Sr2SbPO6 (Fm-3m)

This crystal was built from Ba2SbPO6 (R-3; itself made from Ba2BiTaO6 by substitution) by replacing Ba by Sr.

PBE: plane-wave DFT (ABINIT), gave the structure
PBE0@PBE: hybrid DFT (GPAW), at the PBE geometry
MACE-MPA-0: machine-learned potential, relaxed for itself
r2SCAN: meta-GGA DFT (VASP), relaxed for itself

Computing times, on virtual CPUs of a shared server
Method | k-points | One run
PBE (ABINIT) | 5×5×5 | 1.8 min on 6 CPUs
r2SCAN (VASP) | 5×5×5 | not given
PBE0@PBE (GPAW) | 3×3×3 | not given
MACE-MPA-0 | n/a | under 1 s on 1 CPU
One run is the wall time to compute the 10-atom cell from scratch, at fixed geometry with those k-points, plus any analysis of its bands, orbitals and charges, which differs between methods.

A machine-learned potential finds that this structure, once disturbed, distorts and gains at least 320 meV per atom. The PBE0@PBE k-mesh misses a band edge, which was reached by a step of 0.48 eV along the PBE bands. The formation energy's elemental references include orthorhombic P.

Cubic, Fm-3m (No. 225), with a = 7.981 Å
O 24e (0, 0, 0.219)
P 4a (0, 0, 0)
Sb 4b (0, 0, 1/2)
Sr 8c (1/4, 1/4, 1/4)

Sb has 6 O at 2.24 Å; P has 6 O at 1.75 Å.

At 0 K, MACE-MPA-0 finds it unstable, with imaginary vibration at the zone centre (down to 125i cm⁻¹).

Property | Method and value
Band gap (eV) | PBE gives 1.99, PBE0@PBE gives 3.63, r2SCAN gives 2.27
Formation energy (eV/atom) | PBE gives −2.060, MACE-MPA-0 gives −2.217
Volume per atom (Å³) | PBE gives 12.71, MACE-MPA-0 gives 12.89, r2SCAN gives 12.33
Bulk modulus (GPa) | MACE-MPA-0 gives 131

In PBE the gap is indirect.